Relaxed structures: FeC2N2S2

In FeC2N2S2, a fraction x of the S atoms was replaced by Se. Every composition used one cell of 7 atoms with 2 of these sites, and the atoms and the lattice relaxed.

FeC2N2Se2 (C2/m), spin-polarized, not the ground state, relaxed in rVV10:
{"group": "C2/m", "cell": {"a": 10.843, "b": 3.865, "c": 6.198, "beta": 98.42}, "sites": [["C", "4i", 0.2446, 0, 0.7833], ["Fe", "2a", 0, 0, 0], ["N", "4i", 0.1464, 0, 0.8427], ["Se", "4i", 0.0996, 0.5, 0.2918]]}
